Relaxed structures: Ga3ScAl2N6

In Ga3ScAl2N6, every Ga atom was replaced by B or In. Each began in the structure of Ga3ScAl2N6, and the atoms and the lattice relaxed within its symmetry.

In3ScAl2N6 (P31m), held on the lattice of Ga3ScAl2N6, relaxed in PBEsol (Quantum ESPRESSO):
{"group": "P31m", "cell": {"a": 5.583, "c": 5.105}, "sites": [["Al", "2b", "1/3", "2/3", 0.996], ["In", "3c", 0, 0.3404, 0.5016], ["N", "1a", 0, 0, 0.3665], ["N", "2b", "1/3", "2/3", 0.3463], ["N", "3c", 0, 0.3622, 0.9042], ["Sc", "1a", 0, 0, 0.9814]]}
